Relaxed structures: Pd3Ni4Ge4Si

Biaxial strain was applied to Pd3Ni4Ge4Si in the (001) plane. Positive strain is tensile. Indices refer to the conventional cell of the ordered crystal (I4mm). The atoms and the rest of the lattice relaxed, so that the only stress is the imposed one.

Pd3Ni4Ge4Si (I4mm), relaxed in PBEsol (VASP):
{"group": "I4mm", "cell": {"a": 5.235, "c": 11.854}, "sites": [["Ge", "2a", 0, 0, 0.1321], ["Ge", "2a", 0, 0, 0.596], ["Ge", "4b", 0, 0.5, 0.3836], ["Ni", "8c", 0.2441, 0.2441, 0.7551], ["Pd", "2a", 0, 0, 0.9306], ["Pd", "4b", 0, 0.5, 0.0888], ["Si", "2a", 0, 0, 0.3761]]}

Pd3Ni4Ge4Si (I4mm), relaxed in WC (SIESTA):
{"group": "I4mm", "cell": {"a": 5.259, "c": 11.926}, "sites": [["Ge", "2a", 0, 0, 0.405], ["Ge", "2a", 0, 0, 0.8687], ["Ge", "4b", 0, 0.5, 0.1157], ["Ni", "8c", 0.244, 0.244, 0.2448], ["Pd", "2a", 0, 0, 0.0709], ["Pd", "4b", 0, 0.5, 0.4099], ["Si", "2a", 0, 0, 0.6248]]}

Pd3Ni4Ge4Si (I4mm), -1% biaxial strain in the (001) plane, relaxed in r2SCAN (VASP):
{"group": "I4mm", "cell": {"a": 5.219, "c": 11.962}, "sites": [["Ge", "2a", 0, 0, 0.4037], ["Ge", "2a", 0, 0, 0.8668], ["Ge", "4b", 0, 0.5, 0.1171], ["Ni", "8c", 0.2441, 0.2441, 0.2447], ["Pd", "2a", 0, 0, 0.0675], ["Pd", "4b", 0, 0.5, 0.4122], ["Si", "2a", 0, 0, 0.6246]]}

Pd3Ni4Ge4Si (I4mm), -1% biaxial strain in the (001) plane, relaxed in PBEsol (VASP):
{"group": "I4mm", "cell": {"a": 5.182, "c": 11.956}, "sites": [["Ge", "2a", 0, 0, 0.1322], ["Ge", "2a", 0, 0, 0.5959], ["Ge", "4b", 0, 0.5, 0.3841], ["Ni", "8c", 0.2436, 0.2436, 0.7549], ["Pd", "2a", 0, 0, 0.932], ["Pd", "4b", 0, 0.5, 0.0879], ["Si", "2a", 0, 0, 0.3764]]}

Pd3Ni4Ge4Si (I4mm), -1% biaxial strain in the (001) plane, relaxed in WC (SIESTA):
{"group": "I4mm", "cell": {"a": 5.204, "c": 12.036}, "sites": [["Ge", "2a", 0, 0, 0.4052], ["Ge", "2a", 0, 0, 0.8685], ["Ge", "4b", 0, 0.5, 0.1153], ["Ni", "8c", 0.2434, 0.2434, 0.245], ["Pd", "2a", 0, 0, 0.069], ["Pd", "4b", 0, 0.5, 0.4112], ["Si", "2a", 0, 0, 0.6244]]}

Pd3Ni4Ge4Si (I4mm), +1% biaxial strain in the (001) plane, relaxed in r2SCAN (VASP):
{"group": "I4mm", "cell": {"a": 5.325, "c": 11.757}, "sites": [["Ge", "2a", 0, 0, 0.4029], ["Ge", "2a", 0, 0, 0.8668], ["Ge", "4b", 0, 0.5, 0.1184], ["Ni", "8c", 0.2453, 0.2453, 0.2443], ["Pd", "2a", 0, 0, 0.0703], ["Pd", "4b", 0, 0.5, 0.4105], ["Si", "2a", 0, 0, 0.6248]]}

Pd3Ni4Ge4Si (I4mm), +1% biaxial strain in the (001) plane, relaxed in PBEsol (VASP):
{"group": "I4mm", "cell": {"a": 5.287, "c": 11.755}, "sites": [["Ge", "2a", 0, 0, 0.4034], ["Ge", "2a", 0, 0, 0.8679], ["Ge", "4b", 0, 0.5, 0.117], ["Ni", "8c", 0.2447, 0.2447, 0.2448], ["Pd", "2a", 0, 0, 0.0708], ["Pd", "4b", 0, 0.5, 0.4103], ["Si", "2a", 0, 0, 0.6241]]}

Pd3Ni4Ge4Si (I4mm), +1% biaxial strain in the (001) plane, relaxed in WC (SIESTA):
{"group": "I4mm", "cell": {"a": 5.309, "c": 11.831}, "sites": [["Ge", "2a", 0, 0, 0.404], ["Ge", "2a", 0, 0, 0.8689], ["Ge", "4b", 0, 0.5, 0.1163], ["Ni", "8c", 0.2448, 0.2448, 0.2448], ["Pd", "2a", 0, 0, 0.0725], ["Pd", "4b", 0, 0.5, 0.4091], ["Si", "2a", 0, 0, 0.6248]]}

Pd3Ni4Ge4Si (I4mm), +2% biaxial strain in the (001) plane, relaxed in r2SCAN (VASP):
{"group": "I4mm", "cell": {"a": 5.378, "c": 11.66}, "sites": [["Ge", "2a", 0, 0, 0.4023], ["Ge", "2a", 0, 0, 0.8668], ["Ge", "4b", 0, 0.5, 0.1191], ["Ni", "8c", 0.2461, 0.2461, 0.2441], ["Pd", "2a", 0, 0, 0.0717], ["Pd", "4b", 0, 0.5, 0.4098], ["Si", "2a", 0, 0, 0.625]]}

Pd3Ni4Ge4Si (I4mm), +2% biaxial strain in the (001) plane, relaxed in PBEsol (VASP):
{"group": "I4mm", "cell": {"a": 5.339, "c": 11.659}, "sites": [["Ge", "2a", 0, 0, 0.4027], ["Ge", "2a", 0, 0, 0.868], ["Ge", "4b", 0, 0.5, 0.1177], ["Ni", "8c", 0.2454, 0.2454, 0.2446], ["Pd", "2a", 0, 0, 0.0722], ["Pd", "4b", 0, 0.5, 0.4095], ["Si", "2a", 0, 0, 0.6243]]}

Pd3Ni4Ge4Si (I4mm), +2% biaxial strain in the (001) plane, relaxed in WC (SIESTA):
{"group": "I4mm", "cell": {"a": 5.362, "c": 11.73}, "sites": [["Ge", "2a", 0, 0, 0.4034], ["Ge", "2a", 0, 0, 0.8688], ["Ge", "4b", 0, 0.5, 0.1169], ["Ni", "8c", 0.245, 0.245, 0.2447], ["Pd", "2a", 0, 0, 0.0738], ["Pd", "4b", 0, 0.5, 0.4082], ["Si", "2a", 0, 0, 0.6251]]}

Pd3Ni4Ge4Si (I4mm), +2% biaxial strain in the (001) plane, other dimensions held, relaxed in r2SCAN (VASP):
{"group": "I4mm", "cell": {"a": 5.378, "c": 11.857}, "sites": [["Ge", "2a", 0, 0, 0.4019], ["Ge", "2a", 0, 0, 0.867], ["Ge", "4b", 0, 0.5, 0.1187], ["Ni", "8c", 0.2461, 0.2461, 0.2441], ["Pd", "2a", 0, 0, 0.0707], ["Pd", "4b", 0, 0.5, 0.4103], ["Si", "2a", 0, 0, 0.6259]]}

Pd3Ni4Ge4Si (I4mm), +2% biaxial strain in the (001) plane, other dimensions held, relaxed in PBEsol (VASP):
{"group": "I4mm", "cell": {"a": 5.339, "c": 11.854}, "sites": [["Ge", "2a", 0, 0, 0.4024], ["Ge", "2a", 0, 0, 0.8681], ["Ge", "4b", 0, 0.5, 0.1173], ["Ni", "8c", 0.2454, 0.2454, 0.2446], ["Pd", "2a", 0, 0, 0.0712], ["Pd", "4b", 0, 0.5, 0.4101], ["Si", "2a", 0, 0, 0.6251]]}

Pd3Ni4Ge4Si (I4mm), +2% biaxial strain in the (001) plane, other dimensions held, relaxed in WC (SIESTA):
{"group": "I4mm", "cell": {"a": 5.362, "c": 11.932}, "sites": [["Ge", "2a", 0, 0, 0.4038], ["Ge", "2a", 0, 0, 0.8686], ["Ge", "4b", 0, 0.5, 0.1166], ["Ni", "8c", 0.245, 0.245, 0.2444], ["Pd", "2a", 0, 0, 0.0725], ["Pd", "4b", 0, 0.5, 0.4091], ["Si", "2a", 0, 0, 0.626]]}
